Relaxed structures: WMoS4

In WMoS4, every Mo atom was replaced by V, Sn or Re. Each began in the structure of WMoS4, and the atoms and the lattice relaxed within its symmetry.

WVS4 (P-6m2), held on the lattice of WMoS4, spin-polarized, relaxed in PBE+D3(BJ) (VASP):
{"group": "P-6m2", "cell": {"a": 3.151, "c": 12.106}, "sites": [["S", "2g", 0, 0, 0.3698], ["S", "2h", "1/3", "2/3", 0.1225], ["V", "1a", 0, 0, 0], ["W", "1d", "1/3", "2/3", 0.5]]}
